Relaxed structures: MgCd3Te4

In MgCd3Te4, a fraction x of the Cd atoms was replaced by Hg. Every composition used one cell of 8 atoms with 3 of these sites, and the atoms and the lattice relaxed.

MgCd3Te4 (P-43m), relaxed in optB86b-vdW (VASP):
{"group": "P-43m", "cell": {"a": 6.532}, "sites": [["Cd", "3c", 0, 0.5, 0.5], ["Mg", "1a", 0, 0, 0], ["Te", "4e", 0.2472, 0.2472, 0.2472]]}

MgCd3Te4 (P-43m), relaxed in SCAN+rVV10 (VASP):
{"group": "P-43m", "cell": {"a": 6.484}, "sites": [["Cd", "3c", 0, 0.5, 0.5], ["Mg", "1a", 0, 0, 0], ["Te", "4e", 0.2476, 0.2476, 0.2476]]}

MgCd3Te4 (P-43m), relaxed in HISS (our DFT code):
{"group": "P-43m", "cell": {"a": 6.508}, "sites": [["Cd", "3c", 0, 0.5, 0.5], ["Mg", "1a", 0, 0, 0], ["Te", "4e", 0.2479, 0.2479, 0.2479]]}

MgCd3Te4 (P-43m), relaxed in LDA (SIESTA):
{"group": "P-43m", "cell": {"a": 6.419}, "sites": [["Cd", "3c", 0, 0.5, 0.5], ["Mg", "1a", 0, 0, 0], ["Te", "4e", 0.2488, 0.2488, 0.2488]]}

MgCd2HgTe4 (P-42m), relaxed in HSE06 (our DFT code):
{"group": "P-42m", "cell": {"a": 6.533, "c": 6.548}, "sites": [["Cd", "2f", 0, 0.5, 0.5], ["Hg", "1d", 0.5, 0.5, 0], ["Mg", "1a", 0, 0, 0], ["Te", "4n", 0.2471, 0.2471, 0.7522]]}

MgCd2HgTe4 (P-42m), relaxed in PBEsol (our DFT code):
{"group": "P-42m", "cell": {"a": 6.475, "c": 6.494}, "sites": [["Cd", "2f", 0, 0.5, 0.5], ["Hg", "1d", 0.5, 0.5, 0], ["Mg", "1a", 0, 0, 0], ["Te", "4n", 0.2478, 0.2478, 0.7506]]}

MgCd2HgTe4 (P-42m), relaxed in r2SCAN (our DFT code):
{"group": "P-42m", "cell": {"a": 6.532, "c": 6.551}, "sites": [["Cd", "2f", 0, 0.5, 0.5], ["Hg", "1d", 0.5, 0.5, 0], ["Mg", "1a", 0, 0, 0], ["Te", "4n", 0.2467, 0.2467, 0.7517]]}

MgCd2HgTe4 (P-42m), relaxed in optB86b-vdW (VASP):
{"group": "P-42m", "cell": {"a": 6.532, "c": 6.554}, "sites": [["Cd", "2f", 0, 0.5, 0.5], ["Hg", "1d", 0.5, 0.5, 0], ["Mg", "1a", 0, 0, 0], ["Te", "4n", 0.2461, 0.2461, 0.7515]]}

MgCd2HgTe4 (P-42m), relaxed in LAK (VASP):
{"group": "P-42m", "cell": {"a": 6.649, "c": 6.671}, "sites": [["Cd", "2f", 0, 0.5, 0.5], ["Hg", "1d", 0.5, 0.5, 0], ["Mg", "1a", 0, 0, 0], ["Te", "4n", 0.2448, 0.2448, 0.7533]]}

MgCd2HgTe4 (P-42m), relaxed in SCAN+rVV10 (VASP):
{"group": "P-42m", "cell": {"a": 6.47, "c": 6.492}, "sites": [["Cd", "2f", 0, 0.5, 0.5], ["Hg", "1d", 0.5, 0.5, 0], ["Mg", "1a", 0, 0, 0], ["Te", "4n", 0.2482, 0.2482, 0.7526]]}

MgCd2HgTe4 (P-42m), relaxed in HISS (our DFT code):
{"group": "P-42m", "cell": {"a": 6.5, "c": 6.515}, "sites": [["Cd", "2f", 0, 0.5, 0.5], ["Hg", "1d", 0.5, 0.5, 0], ["Mg", "1a", 0, 0, 0], ["Te", "4n", 0.2478, 0.2478, 0.7519]]}

MgCdHg2Te4 (P-42m), relaxed in HSE06 (our DFT code):
{"group": "P-42m", "cell": {"a": 6.547, "c": 6.52}, "sites": [["Cd", "1d", 0.5, 0.5, 0], ["Hg", "2f", 0, 0.5, 0.5], ["Mg", "1a", 0, 0, 0], ["Te", "4n", 0.2476, 0.2476, 0.2471]]}

MgCdHg2Te4 (P-42m), relaxed in SCAN+rVV10 (VASP):
{"group": "P-42m", "cell": {"a": 6.482, "c": 6.442}, "sites": [["Cd", "1d", 0.5, 0.5, 0], ["Hg", "2f", 0, 0.5, 0.5], ["Mg", "1a", 0, 0, 0], ["Te", "4n", 0.2479, 0.2479, 0.2491]]}

MgCdHg2Te4 (P-42m), relaxed in HISS (our DFT code):
{"group": "P-42m", "cell": {"a": 6.512, "c": 6.486}, "sites": [["Cd", "1d", 0.5, 0.5, 0], ["Hg", "2f", 0, 0.5, 0.5], ["Mg", "1a", 0, 0, 0], ["Te", "4n", 0.2481, 0.2481, 0.248]]}

MgCdHg2Te4 (P-42m), relaxed in LDA (SIESTA):
{"group": "P-42m", "cell": {"a": 6.441, "c": 6.412}, "sites": [["Cd", "1d", 0.5, 0.5, 0], ["Hg", "2f", 0, 0.5, 0.5], ["Mg", "1a", 0, 0, 0], ["Te", "4n", 0.2491, 0.2491, 0.2473]]}

MgHg3Te4 (P-43m), relaxed in HSE06 (our DFT code):
{"group": "P-43m", "cell": {"a": 6.538}, "sites": [["Hg", "3c", 0, 0.5, 0.5], ["Mg", "1a", 0, 0, 0], ["Te", "4e", 0.2476, 0.2476, 0.2476]]}

MgHg3Te4 (P-43m), relaxed in optB86b-vdW (VASP):
{"group": "P-43m", "cell": {"a": 6.557}, "sites": [["Hg", "3c", 0, 0.5, 0.5], ["Mg", "1a", 0, 0, 0], ["Te", "4e", 0.2468, 0.2468, 0.2468]]}

MgHg3Te4 (P-43m), relaxed in LAK (VASP):
{"group": "P-43m", "cell": {"a": 6.668}, "sites": [["Hg", "3c", 0, 0.5, 0.5], ["Mg", "1a", 0, 0, 0], ["Te", "4e", 0.2454, 0.2454, 0.2454]]}

MgHg3Te4 (P-43m), relaxed in SCAN+rVV10 (VASP):
{"group": "P-43m", "cell": {"a": 6.46}, "sites": [["Hg", "3c", 0, 0.5, 0.5], ["Mg", "1a", 0, 0, 0], ["Te", "4e", 0.249, 0.249, 0.249]]}

MgHg3Te4 (P-43m), relaxed in HISS (our DFT code):
{"group": "P-43m", "cell": {"a": 6.501}, "sites": [["Hg", "3c", 0, 0.5, 0.5], ["Mg", "1a", 0, 0, 0], ["Te", "4e", 0.2483, 0.2483, 0.2483]]}
